Relaxed structures: Ti2InN3

Films of Ti2InN3 with (10-10) faces were cut to different thicknesses. Each has the bulk's composition, and bare surfaces. Indices refer to the conventional cell of the ordered crystal (P-3m1). The in-plane lattice was held at the bulk's, and all atoms relaxed.

The (10-10) surface of Ti2InN3 (P-3m1), 5.3 Å film, relaxed in PBEsol (VASP):
12
Lattice="3.0676 0 0 0 7.6631 0 0 0 17.4279" pbc="T T F"
N 0 2.234 6.007
In 1.534 3.661 6.38
Ti 0 6.083 7.285
N 1.534 7.266 7.252
Ti 0 1.262 7.51
N 1.534 2.146 8.422
N 0 5.517 9.006
Ti 1.534 6.401 9.917
Ti 1.534 1.58 10.143
N 0 0.397 10.175
In 0 4.002 11.048
N 1.534 5.429 11.421

The (10-10) surface of Ti2InN3 (P-3m1), 8.0 Å film, relaxed in PBEsol (VASP):
18
Lattice="3.0676 0 0 0 7.6631 0 0 0 20.0846" pbc="T T F"
In 1.534 3.959 6.291
N 0 2.522 6.554
Ti 0 6.43 6.911
N 1.534 7.616 7.434
Ti 0 1.424 7.973
N 0 5.399 8.379
N 1.534 2.381 9.171
Ti 1.534 6.477 9.357
N 0 0 10.042
In 0 3.832 10.042
Ti 1.534 1.186 10.727
N 1.534 5.282 10.913
N 0 2.264 11.705
Ti 0 6.239 12.111
N 1.534 0.047 12.651
Ti 0 1.233 13.173
N 0 5.141 13.531
In 1.534 3.704 13.794

The (10-10) surface of Ti2InN3 (P-3m1), 10.6 Å film, relaxed in PBEsol (VASP):
24
Lattice="3.0676 0 0 0 7.6631 0 0 0 22.7414" pbc="T T F"
In 1.534 3.971 6.288
N 0 2.547 6.601
Ti 0 6.456 6.925
N 1.534 7.63 7.443
Ti 0 1.449 8.032
N 0 5.423 8.391
N 1.534 2.358 9.177
Ti 1.534 6.543 9.342
In 0 3.811 9.883
N 0 0.045 10.077
Ti 1.534 1.191 10.883
N 1.534 5.243 10.948
N 0 2.42 11.794
Ti 0 6.472 11.858
N 1.534 7.618 12.665
In 1.534 3.852 12.858
Ti 0 1.12 13.399
N 0 5.305 13.565
N 1.534 2.24 14.35
Ti 1.534 6.214 14.709
N 0 0.034 15.299
Ti 1.534 1.207 15.817
N 1.534 5.117 16.14
In 0 3.692 16.453
